Monoclinic C28H32ZnO9 from first principles

C28H32ZnO9 was modelled from C28H32CdO9 (C2) by replacing Cd by Zn. The last HSE06+D3 run on this cell left a force of 0.14 eV/Å, so it isn't at rest in the electronic state that this run found.

Structure relaxed by HSE06+D3 in the program VASP. Also run on that structure: G0W0@r2SCAN (VASP).

Computing times, on virtual CPUs of a shared Intel Xeon server
Method | k-points | One run
HSE06+D3 (VASP) | 3×2×3 | not given
r2SCAN+D3(BJ) (our DFT code) | 4×3×4 | 3.8 min on 4 CPUs
r2SCAN+D4 (VASP) | 4×3×4 | not given
MVS (VASP) | 4×3×4 | not given
DD-r2SCANH (VASP) | 2×2×2 | not given
G0W0@r2SCAN (VASP) | 2×1×2 | not given
One run is the wall time to compute the 70-atom cell from scratch, at fixed geometry with those k-points, plus any analysis of its bands, orbitals and charges, which differs between methods. One run of DD-r2SCANH (VASP) leaves out the run for its permittivity. Semilocal runs correct the energies, forces and stresses of HSE06+D3 (VASP) for a coarse k-mesh, and a single run's time leaves them out.

The G0W0@r2SCAN gap is rough, as its basis and k-mesh aren't fully converged. HSE06+D3 (VASP): In tests on layered crystals, this functional mostly had a layer's own lattice within 1%, but put the layers 2 to 3% too far apart. The HSE06+D3 k-mesh is coarse, which can put its gap about 0.05 eV off.

The crystal is monoclinic (C2). Its primitive cell in POSCAR format:
C28H32ZnO9
1.0
0 5.7735 0
-0.5244 0 7.3999
14.7426 -2.8867 -0.3555
H C O Zn
32 28 9 1
Direct
0.7574 0.2682 0.9386
0.8188 0.7318 0.0614
0.588 0.089 0.9094
0.6787 0.911 0.0906
0.975 0.5702 0.9638
0.0111 0.4298 0.0362
0.0571 0.122 0.5466
0.5105 0.878 0.4534
0.4468 0.3758 0.622
0.8248 0.6242 0.378
0.2842 0.4152 0.4618
0.8225 0.5848 0.5382
0.3359 0.3977 0.3012
0.0347 0.6023 0.6988
0.9515 0.1468 0.2289
0.7226 0.8532 0.7711
0.0959 0.0922 0.3885
0.7075 0.9078 0.6115
0.7084 0.2883 0.1226
0.5858 0.7117 0.8774
0.4345 0.5289 0.0708
0.3637 0.4711 0.9292
0.6138 0.5999 0.177
0.4367 0.4001 0.823
0.3175 0.5339 0.1711
0.1463 0.4661 0.8289
0.0709 0.1473 0.7872
0.2836 0.8527 0.2128
0.1996 0.2173 0.6972
0.5024 0.7827 0.3028
0.0412 0.009 0.6828
0.3584 0.991 0.3172
0.8884 0.1862 0.5293
0.3591 0.8138 0.4707
0.7631 0.248 0.5944
0.1687 0.752 0.4056
0.5418 0.3292 0.569
0.9727 0.6708 0.431
0.4533 0.352 0.48
0.9732 0.648 0.52
0.5813 0.2972 0.411
0.1703 0.7028 0.589
0.5023 0.3294 0.319
0.1834 0.6706 0.681
0.6333 0.2775 0.2538
0.3795 0.7225 0.7462
0.8482 0.1888 0.2801
0.5682 0.8112 0.7199
0.9287 0.1567 0.3686
0.5601 0.8433 0.6314
0.7999 0.2107 0.4369
0.363 0.7893 0.5631
0.555 0.3122 0.1547
0.4002 0.6878 0.8453
0.4744 0.5045 0.1425
0.3319 0.4955 0.8575
0.3752 0.1683 0.1071
0.2681 0.8317 0.8929
0.0486 0.1483 0.714
0.3347 0.8517 0.286
0.431 0.0063 0.1003
0.3307 0.9937 0.8997
0.7532 0.1377 0.9228
0.8304 0.8623 0.0772
0.8914 0.5 0
0.1654 0.2166 0.0736
0.0918 0.7834 0.9264
0.8352 0.2391 0.6851
0.1501 0.7609 0.3149
0.0043 0 0

At 0 K, rVV10 in our DFT code finds no imaginary vibration at the zone centre.

Band gap (eV): HSE06+D3 gives 3.77, G0W0@r2SCAN gives 5.04
Volume per atom (Å³): HSE06+D3 gives 8.98

In HSE06+D3 the gap is direct; the valence edge is mainly C p; the conduction edge is mainly C p. Local-orbital LDA in the program CP2K has no result, as its relaxation didn't settle in 14 steps.